Tetragonal Cs4RhO4 from first principles

The starting structure is a calculated one from the Alexandria database (agm006036623).

The geometry is from HSE06 (our DFT code, 420 eV cutoff) under symmetry constraints. Values from r2SCAN (our DFT code) and the machine-learned potential MACE-MPA-0 follow a separate relaxation.

Computing times, on virtual CPUs of a shared AMD EPYC server
Method | k-points | One run
HSE06 (our DFT code) | 5×5×5 | 62 s on 6 CPUs
r2SCAN (our DFT code) | 5×5×5 | 61 s on 1 CPU
SCAN+rVV10 (VASP) | 5×5×5 | not given
r2SCAN+D3(BJ) (our DFT code) | 5×5×5 | 33 s on 1 CPU
sX-LDA (VASP) | 3×3×3 | not given
MACE-MPA-0 | n/a | under 1 s on 1 CPU
One run is the wall time to compute the 9-atom cell from scratch, at fixed geometry with those k-points, plus any analysis of its bands, orbitals and charges, which differs between methods.

Bulk Cs4RhO4 was computed with parallel spins. At its relaxed geometry under PBEsol, the lower of two antiparallel starts ends about 25 meV per magnetic atom lower, so the moment, gap and stability given are not the ground state's.

Property | Method and value
Band gap (eV) | HSE06 gives 2.37, r2SCAN gives 0.99
Formation energy (eV/atom) | HSE06 gives −1.087, r2SCAN gives −1.273, MACE-MPA-0 gives −1.201
Spin moment per atom (μB) | HSE06 gives 0.33, r2SCAN gives 0.33
Volume per atom (Å³) | HSE06 gives 25.31, r2SCAN gives 24.69, MACE-MPA-0 gives 25.67

PBEsol in our DFT code disagrees on the band gap, giving 0.25 eV. Local-orbital WC in the program SIESTA disagrees on the band gap, giving 0.38 eV. PBEsol+DMFT in the program w2dynamics has no result, as its Monte Carlo chains stayed in different states.

At 0 K, PBEsol in our DFT code finds no imaginary vibration at the zone centre, though MACE-MPA-0 finds it unstable, with imaginary vibration at the zone centre (down to 29i cm⁻¹).

data_Cs4RhO4
_symmetry_space_group_name_H-M 'I4/m'
_symmetry_Int_Tables_number 87
_cell_length_a 8.779
_cell_length_b 8.779
_cell_length_c 5.911
_cell_angle_alpha 90
_cell_angle_beta 90
_cell_angle_gamma 90
loop_
_atom_site_label
_atom_site_fract_x
_atom_site_fract_y
_atom_site_fract_z
O1 0.0629 0.2075 0
Rh1 0 0 0
Cs1 0.3844 0.2039 0